Trigonal Na14Ni2O9 from first principles

The starting structure is that of Na14Mn2O9 (P3), with Mn replaced by Ni.

Method
VASP relaxed the atoms and the lattice in PBE+U, with PBE PAW potentials (O, Na_pv, Ni_pv), a 520 eV cutoff, Gaussian smearing of 0.05 eV, U = 6.2 eV on Ni d and 4×4×3 k-points along the computed cell's own vectors. r2SCAN was run once at that geometry, with no U, from the same starting spins. The spins are collinear and spin–orbit coupling is left out, so no moment has an orbital part. An atom's moment is the part within a sphere round it, so the atoms' moments needn't add up to the cell's. In a test, such moments on V to Ni lay typically 0.2 to 0.4 μB from measured ordered moments. In a test, a search of spin orders like the one below ended with antiparallel spins for three in four known antiferromagnets, and with parallel ones for seven in eight ferromagnets.

Computing times, on virtual CPUs of a shared Intel Xeon server
Method | k-points | Work | Runs | Total CPU time
PBE+U (VASP) | 4×4×3 | 1 cell of 25 atoms, relaxed | 3 | 78 min
r2SCAN (VASP) | 4×4×3 | 1 cell of 25 atoms, fixed geometry | 1 | 63 min
A total includes any relaxation, mostly from another method's geometry, and further runs for band edges, spin states, other properties or references, whose cells and meshes can differ.

The PBE+U formation energy is against the pure elements, each relaxed by the same method but with no U on Ni. It includes the fitted corrections of Wang et al. (2021) that the Materials Project uses: −0.687 eV for each O and −2.541 eV for each Ni. In a test on known compounds, such values lay typically 0.05 eV per atom from measured enthalpies, and over 0.18 in one case of ten. It doesn't show whether the crystal is stable against other compounds.

Structure
The crystal is trigonal, P-3 (No. 147), with a = 6.630 Å, c = 9.426 Å. These and the sites are of the conventional cell, and the computed one has 25 atoms.

Element | Site | Position | Spin moment in PBE+U (μB) | Spin moment in r2SCAN (μB)
O | 2d | 1/3, 2/3, 0.0411 | 0.04 | 0.10
O | 1a | 0, 0, 0 | 0.00 | 0.00
O | 6g | 0.0602, 0.3642, 0.3375 | 0.03 | 0.10
Na | 2c | 0, 0, 0.2517 | 0.00 | 0.00
Na | 6g | 0.0659, 0.3776, 0.5919 | 0.00 | 0.00
Na | 6g | 0.3605, 0.0370, 0.0929 | 0.00 | 0.00
Ni | 2d | 1/3, 2/3, 0.2605 | 1.78 | 1.56

Results
Property | Method and value
Net spin moment of the 25-atom cell | PBE+U gives 4.00 μB, r2SCAN gives 4.05 μB
Formation energy | PBE+U gives −1.417 eV/atom
Volume | PBE+U gives 14.35 Å³ per atom

In PBE+U the state given has parallel spins, and a gap at the computed k-points. Its spins started with sizes of 3 μB on Ni. The crystal was first relaxed from a start with parallel spins, and one other pattern of signs was then tried at that geometry. The first state is the one given. The other had antiparallel spins that cancel, and lay within 1 meV per atom of Ni of it, above or below. So small a difference leaves the true order open. The relaxation kept the symmetry of the atoms and their starting spins. Any distortions of under 0.02 Å were then averaged out. The crystal started in the space group P3 and ended in P-3.